Relaxed structures: GaAlB2N4

In GaAlB2N4, every B atom was replaced by P or In. Each began in the structure of GaAlB2N4, and the atoms and the lattice relaxed within its symmetry.

GaAlIn2N4 (Pmm2), unstable to distortion according to a learned potential, relaxed in PBE+D3(BJ) (Quantum ESPRESSO):
{"group": "Pmm2", "cell": {"a": 3.562, "b": 4.701, "c": 6.175}, "sites": [["Al", "1b", 0, 0.5, 0.1672], ["Ga", "1d", 0.5, 0.5, 0.6663], ["In", "1a", 0, 0, 0.8343], ["In", "1c", 0.5, 0, 0.3328], ["N", "1a", 0, 0, 0.1674], ["N", "1b", 0, 0.5, 0.8417], ["N", "1c", 0.5, 0, 0.6661], ["N", "1d", 0.5, 0.5, 0.3242]]}

GaAlP2N4 (Pmm2), held on the lattice of GaAlB2N4, relaxed in PBE+D3(BJ) (Quantum ESPRESSO):
{"group": "Pmm2", "cell": {"a": 2.939, "b": 5.253, "c": 5.083}, "sites": [["Al", "1b", 0, 0.5, 0.0072], ["Ga", "1d", 0.5, 0.5, 0.5035], ["N", "1a", 0, 0, 0.3836], ["N", "1b", 0, 0.5, 0.6777], ["N", "1c", 0.5, 0, 0.8001], ["N", "1d", 0.5, 0.5, 0.1655], ["P", "1a", 0, 0, 0.9726], ["P", "1c", 0.5, 0, 0.4897]]}
